RuPb4P4 (P1)

RuPb4P4 was derived from RuSi4P4 (P1) by replacing Si by Pb.

How was it computed?
Our DFT code relaxed the cell in r2SCAN, with our DFT code's soft PAW datasets, plane waves to 500 eV, Gaussian smearing of 0.1 eV. A copy was also relaxed with PBEsol (our DFT code) and the machine-learned potential MACE-MPA-0.

Computing times, on virtual CPUs of a shared AMD EPYC server
Method | k-points | One run
r2SCAN (our DFT code) | 8×7×6 | 2.1 min on 2 CPUs
PBEsol (our DFT code) | 8×7×6 | 3.2 min on 1 CPU
rSCAN (VASP) | 8×7×6 | not given
HSE06 (our DFT code) | 8×7×6 | 1.7 min on 12 CPUs
MACE-MPA-0 | n/a | under 1 s on 1 CPU
One run is the wall time to compute the 9-atom cell from scratch, at fixed geometry with those k-points, plus any analysis of its bands, orbitals and charges, which differs between methods.

The formation energy's elemental references include orthorhombic P. The density of states is a broadened average over interpolated bands, and can be 20% or more from the value at the Fermi level itself.

Where are the atoms?
The crystal is triclinic (P1). Its primitive cell in extended XYZ format, in Å:
9
Lattice="5.6151 0.0036 -0.0453 2.1233 6.0276 0.0056 2.5423 -0.3049 6.5059" pbc="T T T"
Pb 3.22 1.911 2.769
Pb 5.478 3.315 5.781
Pb 6.023 4.658 1.395
Pb 8.555 5.71 4.475
P 1.579 0.004 1.901
P 4.178 1.05 5.124
P 4.872 2.292 0.677
P 7.071 3.663 3.653
Ru 0.176 0.295 0.081

What does the calculation predict?
Property | Method and value
Formation energy (eV/atom) | r2SCAN gives 0.022, PBEsol gives 0.102, MACE-MPA-0 gives 0.106
Volume per atom (Å³) | r2SCAN gives 24.54, PBEsol gives 23.96, MACE-MPA-0 gives 24.88
Bulk modulus (GPa) | MACE-MPA-0 gives 48
Density of states at E_F (states/eV per atom) | r2SCAN gives 0.19, PBEsol gives 0.24

It has no band gap in r2SCAN, and the states at the Fermi level are mainly Ru d and P p. Local-orbital BLYP in the program SIESTA disagrees on the volume per atom, giving 29.03 Å³.

What is known of its stability?
At 0 K, r2SCAN finds no imaginary vibration at the zone centre. In r2SCAN it is unstable against its elements.